Relaxed structures: GaB4AsSb4

Biaxial strain was applied to GaB4AsSb4 in the (001) plane. Positive strain is tensile. Indices refer to the conventional cell of the ordered crystal (Cm). The atoms and the rest of the lattice relaxed, so that the only stress is the imposed one.

GaB4AsSb4 (Cm), -1.2% biaxial strain in the (001) plane, relaxed in r2SCAN (VASP):
{"group": "Cm", "cell": {"a": 12.324, "b": 3.714, "c": 9.292, "beta": 118.65}, "sites": [["As", "2a", 0.3948, 0, 0.8518], ["B", "2a", 0.1038, 0.5, 0.4018], ["B", "2a", 0.2061, 0, 0.7862], ["B", "2a", 0.4071, 0, 0.6344], ["B", "2a", 0.484, 0.5, 0.978], ["Ga", "2a", 0.2994, 0.5, 0.2062], ["Sb", "2a", 0.0175, 0, 0.2459], ["Sb", "2a", 0.0998, 0.5, 0.6458], ["Sb", "2a", 0.1787, 0, 0.012], ["Sb", "2a", 0.3087, 0.5, 0.488]]}

GaB4AsSb4 (Cm), -1.2% biaxial strain in the (001) plane, relaxed in PBEsol (VASP):
{"group": "Cm", "cell": {"a": 12.266, "b": 3.692, "c": 9.263, "beta": 118.62}, "sites": [["As", "2a", 0.1051, 0.5, 0.1475], ["B", "2a", 0.0168, 0, 0.0225], ["B", "2a", 0.0921, 0.5, 0.3643], ["B", "2a", 0.294, 0.5, 0.2146], ["B", "2a", 0.3964, 0, 0.5985], ["Ga", "2a", 0.2, 0, 0.7923], ["Sb", "2a", 0.1909, 0, 0.5102], ["Sb", "2a", 0.3224, 0.5, 0.9902], ["Sb", "2a", 0.4007, 0, 0.3551], ["Sb", "2a", 0.4815, 0.5, 0.7548]]}

GaB4AsSb4 (Cm), -2.4% biaxial strain in the (001) plane, relaxed in r2SCAN (VASP):
{"group": "Cm", "cell": {"a": 12.174, "b": 3.669, "c": 9.302, "beta": 118.05}, "sites": [["As", "2a", 0.1051, 0.5, 0.1482], ["B", "2a", 0.0164, 0, 0.0222], ["B", "2a", 0.0927, 0.5, 0.3648], ["B", "2a", 0.2939, 0.5, 0.2139], ["B", "2a", 0.3965, 0, 0.598], ["Ga", "2a", 0.2009, 0, 0.7928], ["Sb", "2a", 0.1909, 0, 0.5117], ["Sb", "2a", 0.3211, 0.5, 0.989], ["Sb", "2a", 0.4003, 0, 0.3547], ["Sb", "2a", 0.4821, 0.5, 0.7546]]}

GaB4AsSb4 (Cm), -2.4% biaxial strain in the (001) plane, relaxed in PBEsol (VASP):
{"group": "Cm", "cell": {"a": 12.117, "b": 3.648, "c": 9.301, "beta": 117.91}, "sites": [["As", "2a", 0.395, 0, 0.8522], ["B", "2a", 0.1031, 0.5, 0.4019], ["B", "2a", 0.2058, 0, 0.785], ["B", "2a", 0.408, 0, 0.637], ["B", "2a", 0.4827, 0.5, 0.9775], ["Ga", "2a", 0.3, 0.5, 0.2096], ["Sb", "2a", 0.0195, 0, 0.2448], ["Sb", "2a", 0.0989, 0.5, 0.644], ["Sb", "2a", 0.1775, 0, 0.0075], ["Sb", "2a", 0.3096, 0.5, 0.4905]]}

GaB4AsSb4 (Cm), -3.6% biaxial strain in the (001) plane, relaxed in r2SCAN (VASP):
{"group": "Cm", "cell": {"a": 12.024, "b": 3.624, "c": 9.335, "beta": 117.42}, "sites": [["As", "2a", 0.1051, 0.5, 0.1485], ["B", "2a", 0.0171, 0, 0.0226], ["B", "2a", 0.0926, 0.5, 0.3636], ["B", "2a", 0.2941, 0.5, 0.2142], ["B", "2a", 0.397, 0, 0.5976], ["Ga", "2a", 0.2007, 0, 0.7909], ["Sb", "2a", 0.1905, 0, 0.5111], ["Sb", "2a", 0.3212, 0.5, 0.991], ["Sb", "2a", 0.4007, 0, 0.3555], ["Sb", "2a", 0.4811, 0.5, 0.7551]]}

GaB4AsSb4 (Cm), -3.6% biaxial strain in the (001) plane, relaxed in PBEsol (VASP):
{"group": "Cm", "cell": {"a": 11.968, "b": 3.603, "c": 9.357, "beta": 117.27}, "sites": [["As", "2a", 0.105, 0.5, 0.1479], ["B", "2a", 0.0182, 0, 0.0228], ["B", "2a", 0.0919, 0.5, 0.3613], ["B", "2a", 0.2945, 0.5, 0.2158], ["B", "2a", 0.3974, 0, 0.5978], ["Ga", "2a", 0.1998, 0, 0.7879], ["Sb", "2a", 0.1897, 0, 0.5081], ["Sb", "2a", 0.3229, 0.5, 0.9955], ["Sb", "2a", 0.4015, 0, 0.3571], ["Sb", "2a", 0.479, 0.5, 0.7557]]}

GaB4AsSb4 (Cm), -3.6% biaxial strain in the (001) plane, other dimensions held, relaxed in r2SCAN (VASP):
{"group": "Cm", "cell": {"a": 12.024, "b": 3.624, "c": 9.211, "beta": 118.35}, "sites": [["As", "2a", 0.1049, 0.5, 0.1477], ["B", "2a", 0.0169, 0, 0.0224], ["B", "2a", 0.0921, 0.5, 0.3636], ["B", "2a", 0.2939, 0.5, 0.2144], ["B", "2a", 0.3972, 0, 0.5985], ["Ga", "2a", 0.2005, 0, 0.7913], ["Sb", "2a", 0.1907, 0, 0.511], ["Sb", "2a", 0.3212, 0.5, 0.99], ["Sb", "2a", 0.4008, 0, 0.3556], ["Sb", "2a", 0.4819, 0.5, 0.7556]]}

GaB4AsSb4 (Cm), -3.6% biaxial strain in the (001) plane, other dimensions held, relaxed in PBEsol (VASP):
{"group": "Cm", "cell": {"a": 11.968, "b": 3.603, "c": 9.172, "beta": 118.38}, "sites": [["As", "2a", 0.1047, 0.5, 0.1469], ["B", "2a", 0.0178, 0, 0.0228], ["B", "2a", 0.0913, 0.5, 0.3617], ["B", "2a", 0.2941, 0.5, 0.2156], ["B", "2a", 0.3975, 0, 0.5988], ["Ga", "2a", 0.1996, 0, 0.7891], ["Sb", "2a", 0.1903, 0, 0.5086], ["Sb", "2a", 0.3227, 0.5, 0.9932], ["Sb", "2a", 0.4016, 0, 0.357], ["Sb", "2a", 0.4805, 0.5, 0.7562]]}
